Relaxed structures: CdHgS2

In CdHgS2, one Cd atom in 8 was replaced by Zn, Ga or In. All runs used one cell of 32 atoms, in which the atoms and the lattice relaxed.

Zn substituting for Cd in CdHgS2 (I-42d), 1 in 8, relaxed in r2SCAN:
{"group": "I-4", "cell": {"a": 8.299, "c": 23.493}, "sites": [["Cd", "2b", 0, 0, 0.5], ["Cd", "2c", 0, 0.5, 0.25], ["Cd", "2d", 0, 0.5, 0.75], ["Cd", "8g", 0.2458, 0.2459, 0.1234], ["Hg", "4e", 0, 0, 0.2548], ["Hg", "4f", 0, 0.5, 0.5008], ["Hg", "8g", 0.2437, 0.7554, 0.1232], ["S", "8g", 0.0011, 0.2563, 0.6846], ["S", "8g", 0.0014, 0.7514, 0.4374], ["S", "8g", 0.0022, 0.7666, 0.9426], ["S", "8g", 0.0024, 0.248, 0.1887], ["Zn", "2a", 0, 0, 0]]}

Zn substituting for Cd in CdHgS2 (I-42d), 1 in 8, relaxed in PBEsol:
{"group": "I-4", "cell": {"a": 8.227, "c": 23.285}, "sites": [["Cd", "2b", 0, 0, 0.5], ["Cd", "2c", 0, 0.5, 0.25], ["Cd", "2d", 0, 0.5, 0.75], ["Cd", "8g", 0.2459, 0.7539, 0.8766], ["Hg", "4e", 0, 0, 0.2542], ["Hg", "4f", 0, 0.5, 0.5006], ["Hg", "8g", 0.2448, 0.7552, 0.1233], ["S", "8g", 0.0012, 0.2557, 0.6848], ["S", "8g", 0.0013, 0.7514, 0.4374], ["S", "8g", 0.002, 0.7658, 0.9424], ["S", "8g", 0.0021, 0.2483, 0.1886], ["Zn", "2a", 0, 0, 0]]}

Ga substituting for Cd in CdHgS2 (I-42d), 1 in 8, relaxed in r2SCAN:
{"group": "I-4", "cell": {"a": 8.341, "c": 23.531}, "sites": [["Cd", "2b", 0, 0, 0.5], ["Cd", "2c", 0, 0.5, 0.25], ["Cd", "2d", 0, 0.5, 0.75], ["Cd", "8g", 0.2437, 0.2451, 0.1228], ["Ga", "2a", 0, 0, 0], ["Hg", "4e", 0, 0, 0.2567], ["Hg", "4f", 0, 0.5, 0.002], ["Hg", "8g", 0.2423, 0.748, 0.1264], ["S", "8g", 0.0014, 0.2284, 0.9433], ["S", "8g", 0.0021, 0.7529, 0.4373], ["S", "8g", 0.0036, 0.2586, 0.6838], ["S", "8g", 0.0049, 0.2468, 0.1896]]}

Ga substituting for Cd in CdHgS2 (I-42d), 1 in 8, relaxed in PBEsol:
{"group": "I-4", "cell": {"a": 8.264, "c": 23.337}, "sites": [["Cd", "2b", 0, 0, 0.5], ["Cd", "2c", 0, 0.5, 0.25], ["Cd", "2d", 0, 0.5, 0.75], ["Cd", "8g", 0.2443, 0.246, 0.1233], ["Ga", "2a", 0, 0, 0], ["Hg", "4e", 0, 0, 0.2559], ["Hg", "4f", 0, 0.5, 0.0022], ["Hg", "8g", 0.2432, 0.7493, 0.1259], ["S", "8g", 0.0009, 0.2311, 0.9428], ["S", "8g", 0.0018, 0.7529, 0.4372], ["S", "8g", 0.0029, 0.2577, 0.6842], ["S", "8g", 0.004, 0.2471, 0.1893]]}

In substituting for Cd in CdHgS2 (I-42d), 1 in 8, relaxed in r2SCAN:
{"group": "I-4", "cell": {"a": 8.376, "c": 23.7}, "sites": [["Cd", "2b", 0, 0, 0.5], ["Cd", "2c", 0, 0.5, 0.25], ["Cd", "2d", 0, 0.5, 0.75], ["Cd", "8g", 0.2483, 0.2495, 0.1246], ["Hg", "4e", 0, 0, 0.2522], ["Hg", "4f", 0, 0.5, 0.0026], ["Hg", "8g", 0.2436, 0.2527, 0.3723], ["In", "2a", 0, 0, 0], ["S", "8g", 0.0011, 0.2442, 0.9386], ["S", "8g", 0.0023, 0.7533, 0.4373], ["S", "8g", 0.0034, 0.2544, 0.6866], ["S", "8g", 0.0043, 0.2503, 0.1884]]}

In substituting for Cd in CdHgS2 (I-42d), 1 in 8, relaxed in PBEsol:
{"group": "I-4", "cell": {"a": 8.3, "c": 23.488}, "sites": [["Cd", "2b", 0, 0, 0.5], ["Cd", "2c", 0, 0.5, 0.25], ["Cd", "2d", 0, 0.5, 0.75], ["Cd", "8g", 0.2486, 0.2503, 0.1249], ["Hg", "4e", 0, 0, 0.2519], ["Hg", "4f", 0, 0.5, 0.0026], ["Hg", "8g", 0.245, 0.2524, 0.3729], ["In", "2a", 0, 0, 0], ["S", "8g", 0.0006, 0.2463, 0.9382], ["S", "8g", 0.002, 0.7531, 0.4373], ["S", "8g", 0.0027, 0.2538, 0.6868], ["S", "8g", 0.0035, 0.2503, 0.1883]]}
